Relaxed structures: Ga2TeSe

One point defect at a time was put into a sheet of Ga2TeSe: Ga vacancy (next to 1 Ga and 3 Se); Ga vacancy (next to 1 Ga and 3 Te); Se-on-Te antisite. The perfect cell has 36 atoms. Its lattice was held, and the atoms relaxed.

A neutral Se-on-Te antisite in a sheet of Ga2TeSe, 36-atom cell, relaxed in PBEsol (GPAW):
36
Lattice="11.7222 0 0 -5.8611 10.1517 0 0 0 17.9089" pbc="T T F"
Te 5.83 1.125 6.513
Te 9.799 1.125 6.513
Te 0.018 4.487 6.513
Te 3.89 4.487 6.513
Te 7.815 4.512 6.485
Te -1.967 7.924 6.513
Te 1.954 7.896 6.493
Te 5.874 7.924 6.513
Se 1.954 1.128 6.716
Ga 7.815 2.258 7.83
Ga -1.955 5.639 7.83
Ga 1.954 5.649 7.849
Ga 5.863 5.639 7.83
Ga 0.008 9.019 7.849
Ga 3.899 9.019 7.849
Ga 0.06 2.221 7.859
Ga 3.847 2.221 7.859
Ga -3.907 9.093 7.859
Ga 0.014 2.248 10.298
Ga 3.894 2.248 10.298
Ga 7.815 2.257 10.271
Ga -1.954 5.639 10.271
Ga 1.954 5.645 10.287
Ga 5.862 5.639 10.271
Ga -3.907 9.04 10.298
Ga 0.004 9.021 10.287
Ga 3.903 9.021 10.287
Se 1.954 1.128 11.438
Se 5.864 1.13 11.389
Se 9.766 1.13 11.389
Se -0.003 4.514 11.389
Se 3.91 4.514 11.389
Se 7.815 4.512 11.381
Se -1.954 7.892 11.389
Se 1.954 7.896 11.406
Se 5.861 7.892 11.389
